Relaxed structures: MnRuNiAl

Films of MnRuNiAl with (110) faces were cut to different thicknesses. Each has the bulk's composition, and bare surfaces. The in-plane lattice was held at the bulk's, and all atoms relaxed.

The (110) surface of MnRuNiAl (F-43m), 4.1 Å film, spin-polarized, relaxed in r2SCAN:
8
Lattice="5.8753 0 0 0 4.1545 0 0 0 15.0625" pbc="T T F"
Mn 2.968 2.077 6.41
Al 5.84 2.077 6.466
Ru 1.407 0 6.577
Ni 4.473 0 6.65
Ni 1.536 2.077 8.413
Ru 4.345 2.077 8.485
Al 2.902 0 8.596
Mn 0.03 0 8.653

The (110) surface of MnRuNiAl (F-43m), 4.1 Å film, spin-polarized, relaxed in PBEsol:
8
Lattice="5.8343 0 0 0 4.1255 0 0 0 15.0625" pbc="T T F"
Al 5.808 2.063 6.363
Mn 2.925 2.063 6.542
Ru 1.496 0 6.62
Ni 4.356 0 6.638
Ni 1.439 2.063 8.424
Ru 4.414 2.063 8.443
Mn 0.008 0 8.52
Al 2.891 0 8.7

The (110) surface of MnRuNiAl (F-43m), 6.2 Å film, spin-polarized, relaxed in r2SCAN:
12
Lattice="5.8753 0 0 0 4.1545 0 0 0 17.125" pbc="T T F"
Mn 2.946 2.077 6.43
Ru 1.409 0 6.543
Al 5.858 2.077 6.463
Ni 4.463 0 6.639
Mn 0.05 0 8.562
Al 2.906 0 8.562
Ni 1.479 2.077 8.562
Ru 4.406 2.077 8.562
Ni 4.463 0 10.486
Ru 1.409 0 10.582
Mn 2.946 2.077 10.695
Al 5.858 2.077 10.662

The (110) surface of MnRuNiAl (F-43m), 6.2 Å film, spin-polarized, relaxed in PBEsol:
12
Lattice="5.8343 0 0 0 4.1255 0 0 0 17.125" pbc="T T F"
Al 5.803 2.063 6.417
Mn 2.897 2.063 6.497
Ru 1.448 0 6.594
Ni 4.407 0 6.681
Mn 0.077 0 8.562
Al 2.898 0 8.562
Ni 1.445 2.063 8.562
Ru 4.391 2.063 8.562
Ni 4.407 0 10.444
Ru 1.448 0 10.531
Mn 2.897 2.063 10.628
Al 5.803 2.063 10.708

The (110) surface of MnRuNiAl (F-43m), 8.2 Å film, spin-polarized, relaxed in r2SCAN:
16
Lattice="5.8753 0 0 0 4.1545 0 0 0 19.1874" pbc="T T F"
Mn 2.934 2.077 6.419
Al 5.863 2.077 6.438
Ru 1.422 0 6.551
Ni 4.458 0 6.625
Ru 4.403 2.077 8.531
Mn 0.029 0 8.564
Al 2.92 0 8.566
Ni 1.473 2.077 8.563
Ni 4.41 0 10.624
Mn 2.967 2.077 10.624
Al 5.857 2.077 10.621
Ru 1.465 0 10.657
Ni 1.52 2.077 12.562
Ru 4.36 2.077 12.637
Al 2.925 0 12.749
Mn 5.872 0 12.768

The (110) surface of MnRuNiAl (F-43m), 8.2 Å film, spin-polarized, relaxed in PBEsol:
16
Lattice="5.8343 0 0 0 4.1255 0 0 0 19.1874" pbc="T T F"
Al 5.803 2.063 6.392
Mn 2.882 2.063 6.468
Ru 1.458 0 6.616
Ni 4.395 0 6.684
Ru 4.375 2.063 8.533
Mn 0.052 0 8.554
Al 2.907 0 8.61
Ni 1.466 2.063 8.579
Ni 4.383 0 10.609
Mn 2.969 2.063 10.633
Al 5.824 2.063 10.577
Ru 1.457 0 10.654
Ni 1.478 2.063 12.503
Ru 4.375 2.063 12.571
Mn 5.8 0 12.72
Al 2.886 0 12.796
